FeGeOS (P4/nmm)

FeGeOS was derived from CoGeOS (P4/nmm) by replacing Co by Fe.

Method
Structure relaxed by r2SCAN+rVV10 in the program VASP. Also run on that structure: PBEsol+SOC (VASP) and LDA (Quantum ESPRESSO). Relaxed separately: rev-vdW-DF2 (VASP).

Computing times, on virtual CPUs of a shared Intel Xeon server
Method | k-points | One run
r2SCAN+rVV10 (VASP) | 11×11×3 | not given
rev-vdW-DF2 (VASP) | 11×11×3 | not given
PBEsol+SOC (VASP) | 11×11×3 | not given
LDA (Quantum ESPRESSO) | 11×11×3 | 4 min on 6 CPUs
r2SCAN (VASP) | 11×11×3 | not given
HSE06 (VASP) | 6×6×2 | not given
PBEsol+DMFT (w2dynamics) | 10×10×4 | not given
One run is the wall time to compute the 8-atom cell from scratch, at fixed geometry with those k-points, plus any analysis of its bands, orbitals and charges, which differs between methods. DMFT's k-points and times are for primitive cells, which can have fewer atoms, and one run covers its bands and all the iterations of its loop.

A machine-learned potential finds that this structure, once disturbed, distorts and gains at least 743 meV per atom. r2SCAN+rVV10 tends to overstate a metal's moments. The formation energy's elemental references include the S8 molecule. Optical values are for the mean permittivity over polarisations, from direct transitions, broadened by 0.1 eV or more, and lack excitons, local fields and phonons. They have a k-mesh of their own (22×22×6), which can leave them a few per cent off. Free electrons have Gaussian fillings of 0.2 eV here, and an assumed damping of 0.1 eV. In tests on transparent crystals, the index at 589 nm was typically 11% too high in PBEsol and 6% too high in r2SCAN. In tests on known metals, the reflectance of orange or red light was typically 5 points off, but up to 30 in coloured ones such as copper and gold. Where d or f shells are partly filled, semilocal DFT can put their empty levels several eV too low, or make an insulator a metal, and the spectrum is then far off. In tests on known crystals, the index and extinction at 193 nm were typically 0.1 off, and at times 0.6. The density of states is a broadened average over interpolated bands, and can be 20% or more from the value at the Fermi level itself. The spins were started parallel, and another order may lie lower.

Properties
Property | r2SCAN+rVV10 | rev-vdW-DF2 | PBEsol+SOC | LDA
Formation energy (eV/atom) | −0.690 | −0.617 | n/a | n/a
Spin moment per atom (μB) | 0.98 | 0.76 | 0.89 | 0.86
Volume per atom (Å³) | 18.96 | 18.03 | n/a | n/a
Reflectance at 589 nm (%) | 12.6 | 15.4 | n/a | n/a
Refractive index at 589 nm | 2.06 | 1.60 | n/a | n/a
Extinction coefficient at 193 nm | 1.17 | 0.97 | n/a | n/a
Density of states at E_F (states/eV per atom) | 0.30 | 0.70 | 0.57 | 0.69

It has no band gap in r2SCAN+rVV10, and the states at the Fermi level are mainly Fe d. Dynamical mean-field theory (PBEsol+DMFT in w2dynamics; U = 7.2 eV and J = 0.82 eV on Fe d; a static U of 8 eV on O p and 3 eV on S p) describes the paramagnet at 600 K. Such results depend on U and J, and some true Mott insulators stay metals. The paramagnet is a bad metal, in which d electrons of Fe scatter too strongly to form quasiparticles, so it has no mass enhancement. It has unscreened d moments of up to 2.9 μB.

Structure
The crystal is tetragonal (P4/nmm). Its primitive cell in POSCAR format:
FeGeOS
1.0
3.4274 0 0
0 3.4274 0
0 0 12.9141
O S Fe Ge
2 2 2 2
Direct
0 0 0
0.5 0.5 0
0.5 0 0.616
0 0.5 0.384
0.5 0 0.4317
0 0.5 0.5683
0.5 0 0.9159
0 0.5 0.0841